Relaxed structures: HfSSe

In HfSSe, every Hf atom was replaced by Ti, Zr, Mo or Sn. Each began in the structure of HfSSe, and the atoms and the lattice relaxed within its symmetry.

MoSSe (P3m1), unstable to distortion according to a learned potential, relaxed in rev-vdW-DF2 (VASP):
{"group": "P3m1", "cell": {"a": 3.226, "c": 6.284}, "sites": [["Mo", "1c", "2/3", "1/3", 0.0124], ["S", "1a", 0, 0, 0.2573], ["Se", "1b", "1/3", "2/3", 0.7303]]}

MoSSe (P3m1), held on the lattice of HfSSe, relaxed in rev-vdW-DF2 (VASP):
{"group": "P3m1", "cell": {"a": 3.674, "c": 6.003}, "sites": [["Mo", "1c", "2/3", "1/3", 0.015], ["S", "1a", 0, 0, 0.2316], ["Se", "1b", "1/3", "2/3", 0.7534]]}
